Relaxed structures: Ti6Al7

One point defect at a time was put into Ti6Al7: Al vacancy (6-fold site); Ti vacancy (16-fold site); Al-on-Ti antisite (16-fold site). The perfect cell has 52 atoms. Its lattice was held, and the atoms relaxed.

A neutral Al vacancy (6-fold site) in Ti6Al7 (R-3m), 52-atom cell, relaxed in r2SCAN:
{"group": "R-3m", "cell": {"a": 10.268, "c": 27.392}, "sites": [["Al", "9e", 0, 0.5, 0], ["Al", "18h", 0.0821, 0.1642, 0.2547], ["Al", "18h", 0.0833, 0.1666, 0.0699], ["Al", "36i", 0.0031, 0.2521, 0.5885], ["Ti", "6c", 0, 0, 0.1635], ["Ti", "6c", 0, 0, 0.3513], ["Ti", "6c", 0, 0, 0.4569], ["Ti", "18h", 0.0018, 0.5009, 0.8334], ["Ti", "18h", 0.0024, 0.5012, 0.5433], ["Ti", "18h", 0.0089, 0.5044, 0.3524]]}

A neutral Al vacancy (6-fold site) in Ti6Al7 (R-3m), 52-atom cell, relaxed in PBEsol:
{"group": "R-3m", "cell": {"a": 10.24, "c": 27.179}, "sites": [["Al", "9e", 0, 0.5, 0], ["Al", "18h", 0.082, 0.1641, 0.2541], ["Al", "18h", 0.0833, 0.1666, 0.0692], ["Al", "36i", 0.0032, 0.2521, 0.588], ["Ti", "6c", 0, 0, 0.1631], ["Ti", "6c", 0, 0, 0.3512], ["Ti", "6c", 0, 0, 0.4573], ["Ti", "18h", 0.0022, 0.5011, 0.8334], ["Ti", "18h", 0.0029, 0.5014, 0.5428], ["Ti", "18h", 0.0096, 0.5048, 0.3526]]}

A neutral Ti vacancy (16-fold site) in Ti6Al7 (R-3m), 52-atom cell, relaxed in r2SCAN:
{"group": "R3m", "cell": {"a": 10.268, "c": 27.392}, "sites": [["Al", "3a", 0, 0, 0.9998], ["Al", "9b", 0.0041, 0.502, 0.9999], ["Al", "9b", 0.0817, 0.1634, 0.2549], ["Al", "9b", 0.0847, 0.1694, 0.0778], ["Al", "9b", 0.1655, 0.0827, 0.7457], ["Al", "9b", 0.1682, 0.0841, 0.9216], ["Al", "18c", 0.0022, 0.2558, 0.5883], ["Al", "18c", 0.0851, 0.416, 0.0783], ["Ti", "3a", 0, 0, 0.1655], ["Ti", "3a", 0, 0, 0.3528], ["Ti", "3a", 0, 0, 0.4586], ["Ti", "3a", 0, 0, 0.5473], ["Ti", "3a", 0, 0, 0.8336], ["Ti", "9b", 0.0004, 0.5002, 0.3516], ["Ti", "9b", 0.0007, 0.5003, 0.4558], ["Ti", "9b", 0.0011, 0.5005, 0.1663], ["Ti", "9b", 0.1667, 0.3334, 0.8755], ["Ti", "9b", 0.167, 0.3339, 0.9814], ["Ti", "9b", 0.1672, 0.3343, 0.1676]]}

A neutral Ti vacancy (16-fold site) in Ti6Al7 (R-3m), 52-atom cell, relaxed in PBEsol:
{"group": "R3m", "cell": {"a": 10.24, "c": 27.179}, "sites": [["Al", "3a", 0, 0, 0.4998], ["Al", "9b", 0.0033, 0.5017, 0.4999], ["Al", "9b", 0.0817, 0.1634, 0.7546], ["Al", "9b", 0.0847, 0.1694, 0.5783], ["Al", "9b", 0.1653, 0.0827, 0.2461], ["Al", "9b", 0.1684, 0.0842, 0.4213], ["Al", "18c", 0.0022, 0.2555, 0.0879], ["Al", "18c", 0.0849, 0.4158, 0.5786], ["Ti", "3a", 0, 0, 0.046], ["Ti", "3a", 0, 0, 0.3337], ["Ti", "3a", 0, 0, 0.6656], ["Ti", "3a", 0, 0, 0.853], ["Ti", "3a", 0, 0, 0.9588], ["Ti", "9b", 0.0006, 0.5003, 0.9563], ["Ti", "9b", 0.0013, 0.5007, 0.6663], ["Ti", "9b", 0.1667, 0.3334, 0.3751], ["Ti", "9b", 0.167, 0.3339, 0.1851], ["Ti", "9b", 0.167, 0.334, 0.4814], ["Ti", "9b", 0.1671, 0.3342, 0.6677]]}

A neutral Al-on-Ti antisite (16-fold site) in Ti6Al7 (R-3m), 52-atom cell, relaxed in r2SCAN:
{"group": "R3m", "cell": {"a": 10.268, "c": 27.392}, "sites": [["Al", "3a", 0, 0, 0.6506], ["Al", "3a", 0, 0, 0.9997], ["Al", "9b", 0.0068, 0.5034, 0.9999], ["Al", "9b", 0.0817, 0.1634, 0.2547], ["Al", "9b", 0.0847, 0.1694, 0.0778], ["Al", "9b", 0.1659, 0.0829, 0.7454], ["Al", "9b", 0.1686, 0.0843, 0.9217], ["Al", "18c", 0.002, 0.2548, 0.5884], ["Al", "18c", 0.0853, 0.4161, 0.0783], ["Ti", "3a", 0, 0, 0.1655], ["Ti", "3a", 0, 0, 0.352], ["Ti", "3a", 0, 0, 0.458], ["Ti", "3a", 0, 0, 0.5457], ["Ti", "3a", 0, 0, 0.8334], ["Ti", "9b", 0.0001, 0.5001, 0.5422], ["Ti", "9b", 0.0009, 0.5004, 0.3518], ["Ti", "9b", 0.0009, 0.5005, 0.4557], ["Ti", "9b", 0.0015, 0.5007, 0.1666], ["Ti", "9b", 0.1671, 0.3341, 0.9813], ["Ti", "9b", 0.1671, 0.3341, 0.1679]]}

A neutral Al-on-Ti antisite (16-fold site) in Ti6Al7 (R-3m), 52-atom cell, relaxed in PBEsol:
{"group": "R3m", "cell": {"a": 10.24, "c": 27.179}, "sites": [["Al", "3a", 0, 0, 0.1507], ["Al", "3a", 0, 0, 0.4997], ["Al", "9b", 0.0077, 0.5038, 0.4999], ["Al", "9b", 0.0816, 0.1632, 0.7542], ["Al", "9b", 0.0847, 0.1695, 0.5782], ["Al", "9b", 0.1659, 0.083, 0.2459], ["Al", "9b", 0.1686, 0.0843, 0.4212], ["Al", "18c", 0.002, 0.2548, 0.088], ["Al", "18c", 0.0853, 0.416, 0.5788], ["Ti", "3a", 0, 0, 0.0451], ["Ti", "3a", 0, 0, 0.3335], ["Ti", "3a", 0, 0, 0.6655], ["Ti", "3a", 0, 0, 0.8521], ["Ti", "3a", 0, 0, 0.9585], ["Ti", "9b", 0.0002, 0.5001, 0.0417], ["Ti", "9b", 0.0007, 0.5004, 0.8518], ["Ti", "9b", 0.0007, 0.5004, 0.9561], ["Ti", "9b", 0.0017, 0.5008, 0.6665], ["Ti", "9b", 0.1671, 0.3342, 0.4813], ["Ti", "9b", 0.1671, 0.3343, 0.6679]]}
